Relaxed structures: Ga2B3P5

In Ga2B3P5, one P atom in 15 (next to 1 B) was replaced by Si, S or Sn. All runs used one cell of 30 atoms, in which the atoms and the lattice relaxed.

Ga2B3P5 (Imm2), relaxed in r2SCAN+rVV10:
{"group": "Imm2", "cell": {"a": 3.428, "b": 17.533, "c": 4.866}, "sites": [["B", "2b", 0, 0.5, 0.9917], ["B", "4d", 0, 0.087, 0.9952], ["Ga", "4d", 0, 0.3049, 0.9972], ["P", "2a", 0, 0, 0.7288], ["P", "4d", 0, 0.1849, 0.7978], ["P", "4d", 0, 0.4138, 0.7246]]}

Ga2B3P5 (Imm2), relaxed in HSE06:
{"group": "Imm2", "cell": {"a": 3.427, "b": 17.562, "c": 4.868}, "sites": [["B", "2a", 0, 0, 0.9915], ["B", "4d", 0, 0.4135, 0.9952], ["Ga", "4d", 0, 0.1949, 0.9969], ["P", "2b", 0, 0.5, 0.7283], ["P", "4d", 0, 0.0857, 0.7237], ["P", "4d", 0, 0.3156, 0.7993]]}

Si substituting for P (next to 1 B) in Ga2B3P5 (Imm2), 1 in 15, spin-polarized, relaxed in r2SCAN:
30
Lattice="3.3825 -0.0031 -4.9112 6.7693 0.0032 4.914 -1.6916 -8.8335 2.4499" pbc="T T T"
P 3.377 -0.002 -3.58
B 1.685 -7.306 -2.435
Ga 1.641 -3.46 -2.38
B 1.685 -0.007 -2.411
P 1.694 -5.581 -1.458
P 1.696 -1.524 -1.089
P 5.084 -1.503 -1.121
B 3.379 -8.829 0.023
Ga 3.406 -5.394 0.019
Ga 6.761 -5.397 0.037
B -0.01 -1.535 0.034
B 3.399 -1.531 0.03
B 6.765 -1.473 0.002
Si 6.758 -3.244 0.916
P -0.033 -3.272 0.985
P 3.429 -3.267 0.98
P -0.006 -7.325 1.346
P 3.39 -7.319 1.34
P 6.768 -7.324 1.339
B 1.69 -7.306 2.462
B 5.086 -7.294 2.474
Ga 1.702 -3.45 2.484
Ga 5.119 -3.452 2.551
P 1.705 -5.586 3.417
P 5.058 -5.584 3.434
P 1.7 -8.831 3.778
P 5.075 -8.817 3.773
P 5.064 -1.499 3.807
B 3.397 -8.83 4.945
Ga 6.749 -5.4 4.936

Si substituting for P (next to 1 B) in Ga2B3P5 (Imm2), 1 in 15, spin-polarized, relaxed in PBEsol:
30
Lattice="3.3566 -0.0031 -4.8882 6.719 0.0034 4.8921 -1.6787 -8.8173 2.4383" pbc="T T T"
P 3.35 -0.002 -3.558
B 1.672 -7.304 -2.423
Ga 1.616 -3.455 -2.357
B 1.672 -0.008 -2.403
P 1.681 -5.584 -1.461
P 1.683 -1.511 -1.079
P 5.046 -1.487 -1.114
B 3.354 -8.811 0.016
Ga -0.022 -5.393 0.033
Ga 3.383 -5.384 0.028
Ga 6.708 -5.393 0.049
B -0.01 -1.52 0.034
B 3.375 -1.517 0.028
B 6.714 -1.449 -0.003
Si 6.704 -3.226 0.89
P -0.04 -3.255 0.973
P 3.412 -3.25 0.966
P -0.006 -7.323 1.344
P 3.366 -7.316 1.337
P 6.718 -7.323 1.339
B 1.679 -7.305 2.448
B 5.049 -7.293 2.461
Ga 1.692 -3.444 2.48
Ga 5.089 -3.446 2.556
P 1.694 -5.587 3.388
P 5.018 -5.586 3.408
P 1.689 -8.814 3.763
P 5.038 -8.798 3.762
P 5.028 -1.482 3.794
B 3.372 -8.813 4.916

S substituting for P (next to 1 B) in Ga2B3P5 (Imm2), 1 in 15, relaxed in r2SCAN:
30
Lattice="3.4248 0.0036 -4.8048 6.8485 -0.0053 4.8042 -1.711 -8.9016 2.4097" pbc="T T T"
B 1.717 -7.365 -2.367
Ga 1.747 -3.466 -2.339
P 1.695 -5.609 -1.452
P 1.716 -8.896 -1.082
P 1.697 -1.503 -1.083
P 5.136 -1.516 -1.081
B 0.001 -8.891 0.045
B 3.432 -8.898 0.047
Ga 6.859 -5.533 0.019
Ga 3.417 -5.435 0.025
B 0.001 -1.53 0.032
B 3.422 -1.537 0.017
B 6.85 -1.505 0.017
Ga 0.006 -5.436 0.051
P 3.432 -3.286 0.94
S 6.85 -3.284 0.931
P -0.011 -3.283 0.951
P 0.001 -7.38 1.334
P 3.423 -7.378 1.325
P 6.853 -7.421 1.348
B 1.719 -7.355 2.436
B 5.13 -7.364 2.43
Ga 1.717 -3.465 2.429
B 5.129 -0.012 2.434
Ga 5.095 -3.471 2.458
P 1.709 -5.602 3.366
P 5.164 -5.608 3.352
P 1.71 -8.901 3.711
P 5.139 -8.895 3.723
P 5.152 -1.514 3.726

S substituting for P (next to 1 B) in Ga2B3P5 (Imm2), 1 in 15, relaxed in PBEsol:
30
Lattice="3.4028 0.004 -4.7788 6.8054 -0.0047 4.7788 -1.7008 -8.8834 2.3968" pbc="T T T"
B 1.706 -7.36 -2.355
Ga 1.738 -3.457 -2.316
P 1.681 -5.608 -1.458
P 1.705 -8.877 -1.071
P 1.686 -1.486 -1.074
P 5.102 -1.502 -1.071
B 0.001 -8.871 0.039
B 3.409 -8.88 0.043
Ga 6.815 -5.516 0.03
Ga 3.39 -5.424 0.036
B 0.002 -1.515 0.03
B 3.399 -1.522 0.015
B 6.807 -1.504 0.02
Ga 0.006 -5.425 0.063
P -0.01 -3.265 0.933
P 3.41 -3.268 0.923
S 6.809 -3.265 0.912
P 0.001 -7.376 1.332
P 3.4 -7.373 1.322
P 6.809 -7.417 1.345
B 5.096 -7.359 2.415
B 1.707 -7.349 2.424
Ga 1.705 -3.457 2.427
B 5.097 -0.013 2.414
Ga 5.065 -3.463 2.451
P 1.695 -5.6 3.339
P 5.133 -5.607 3.323
P 1.698 -8.882 3.695
P 5.106 -8.878 3.706
P 5.12 -1.5 3.71

S substituting for P (next to 1 B) in Ga2B3P5 (Imm2), 1 in 15, relaxed in HSE06:
30
Lattice="3.4111 0.0034 -4.798 6.8201 -0.0058 4.7966 -1.7035 -8.908 2.4063" pbc="T T T"
B 1.71 -7.38 -2.362
Ga 1.736 -3.467 -2.333
P 1.686 -5.622 -1.461
P 1.709 -8.902 -1.077
P 1.689 -1.495 -1.079
P 5.115 -1.51 -1.078
B 0.001 -8.896 0.046
B 3.418 -8.905 0.047
Ga 6.836 -5.538 0.031
Ga 3.402 -5.44 0.028
B 0.001 -1.52 0.033
B 3.407 -1.53 0.017
B 6.824 -1.503 0.02
Ga 0.003 -5.441 0.056
P -0.014 -3.276 0.94
P 3.421 -3.278 0.932
S 6.822 -3.274 0.915
P 0.001 -7.393 1.336
P 3.41 -7.391 1.325
P 6.826 -7.439 1.348
B 1.712 -7.368 2.434
B 5.11 -7.379 2.426
Ga 1.709 -3.468 2.428
B 5.109 -0.014 2.43
Ga 5.081 -3.473 2.459
P 5.142 -5.622 3.334
P 1.706 -5.615 3.356
P 1.704 -8.908 3.707
P 5.118 -8.901 3.718
P 5.131 -1.506 3.722

Sn substituting for P (next to 1 B) in Ga2B3P5 (Imm2), 1 in 15, relaxed in r2SCAN:
30
Lattice="3.3856 0.0023 -4.9283 6.7811 -0.0022 4.9351 -1.6929 -8.9565 2.4683" pbc="T T T"
B 1.688 -7.41 -2.432
B 1.683 -0.004 -2.423
Ga 1.737 -3.525 -2.256
P 1.703 -5.684 -1.421
P 5.094 -1.475 -1.153
P 1.685 -8.948 -1.127
P 1.707 -1.525 -1.072
B 6.768 -1.355 -0.056
B 3.379 -8.926 0.015
Ga 6.751 -5.648 -0.021
Ga -0.026 -5.483 0.042
Ga 3.434 -5.478 0.032
B -0.017 -1.547 0.045
B 3.42 -1.526 0.036
Sn 6.752 -3.333 0.902
P -0.051 -3.314 0.997
P 3.465 -3.303 0.972
P 3.402 -7.418 1.346
P 6.782 -7.471 1.365
P -0.01 -7.437 1.352
B 1.687 -7.41 2.46
B 5.104 -7.394 2.484
Ga 1.722 -3.481 2.479
B 5.109 -0.001 2.491
Ga 5.003 -3.513 2.71
P 1.69 -5.67 3.391
P 5.078 -5.695 3.458
P 1.711 -8.939 3.793
P 5.084 -8.905 3.79
P 5.066 -1.479 3.816

Sn substituting for P (next to 1 B) in Ga2B3P5 (Imm2), 1 in 15, relaxed in PBEsol:
30
Lattice="3.3298 0.0027 -4.8775 6.6611 -0.0041 4.8786 -1.6637 -9.0311 2.4445" pbc="T T T"
B 1.66 -7.487 -2.397
B 1.652 -0.007 -2.395
Ga 1.665 -3.56 -2.176
P 1.673 -5.748 -1.42
P 5.005 -1.455 -1.161
P 1.654 -9.018 -1.108
P 1.671 -1.515 -1.056
B 6.647 -1.338 -0.059
B 3.325 -8.99 0.002
Ga 6.632 -5.722 -0.011
B 3.368 -1.522 0.031
Ga -0.025 -5.539 0.087
Ga 3.391 -5.527 0.057
B -0.021 -1.537 0.054
Sn 6.612 -3.358 0.81
P 3.468 -3.317 0.925
P -0.095 -3.326 0.963
P -0.011 -7.526 1.344
P 3.346 -7.502 1.325
P 6.665 -7.556 1.351
B 1.662 -7.493 2.433
B 5.012 -7.481 2.456
Ga 1.703 -3.505 2.469
Ga 4.935 -3.546 2.76
P 1.658 -5.729 3.31
P 5.002 -5.765 3.39
P 1.682 -9.011 3.749
P 4.997 -8.978 3.756
P 4.985 -1.455 3.768
B 3.353 -9.023 4.897

Sn substituting for P (next to 1 B) in Ga2B3P5 (Imm2), 1 in 15, relaxed in r2SCAN+rVV10:
30
Lattice="3.3714 0.0024 -4.9139 6.7535 -0.0024 4.9212 -1.6857 -8.9492 2.4612" pbc="T T T"
B 1.681 -7.405 -2.425
B 1.675 -0.005 -2.417
Ga 1.728 -3.524 -2.238
P 1.696 -5.682 -1.417
P 5.073 -1.472 -1.153
P 1.677 -8.94 -1.123
P 1.7 -1.522 -1.069
B 6.74 -1.351 -0.056
B 3.366 -8.919 0.013
Ga 6.722 -5.643 -0.017
Ga -0.026 -5.479 0.049
Ga 3.422 -5.474 0.037
B -0.018 -1.544 0.044
B 3.407 -1.523 0.035
Sn 6.725 -3.328 0.896
P -0.056 -3.31 0.992
P 3.457 -3.3 0.965
P -0.01 -7.433 1.348
P 3.389 -7.413 1.341
P 6.754 -7.466 1.36
B 1.681 -7.406 2.452
B 5.083 -7.39 2.476
Ga 1.715 -3.479 2.476
Ga 4.981 -3.513 2.712
P 1.683 -5.665 3.377
P 5.059 -5.692 3.446
P 1.705 -8.931 3.782
P 5.064 -8.897 3.78
P 5.047 -1.475 3.804
B 3.402 -8.949 4.943

Sn substituting for P (next to 1 B) in Ga2B3P5 (Imm2), 1 in 15, relaxed in HSE06:
30
Lattice="3.3759 0.0029 -4.9198 6.752 -0.0032 4.9199 -1.6877 -8.957 2.4653" pbc="T T T"
B 1.683 -7.421 -2.426
B 1.677 -0.005 -2.419
Ga 1.728 -3.527 -2.242
P 1.699 -5.696 -1.426
P 5.073 -1.464 -1.153
P 1.678 -8.948 -1.123
P 1.699 -1.518 -1.068
B 6.74 -1.345 -0.06
B 3.366 -8.925 0.013
Ga 6.728 -5.65 -0.016
Ga -0.026 -5.485 0.049
Ga 3.425 -5.478 0.038
B -0.019 -1.539 0.044
B 3.406 -1.517 0.034
Sn 6.726 -3.321 0.881
P -0.055 -3.304 0.984
P 3.459 -3.291 0.959
P 3.388 -7.428 1.346
P 6.754 -7.483 1.363
P -0.011 -7.447 1.354
B 1.68 -7.421 2.455
B 5.08 -7.406 2.476
Ga 1.715 -3.478 2.479
Ga 4.985 -3.515 2.711
P 1.683 -5.679 3.374
P 5.059 -5.704 3.435
P 1.701 -8.939 3.787
P 5.063 -8.904 3.784
P 5.046 -1.472 3.805
B 3.398 -8.957 4.945
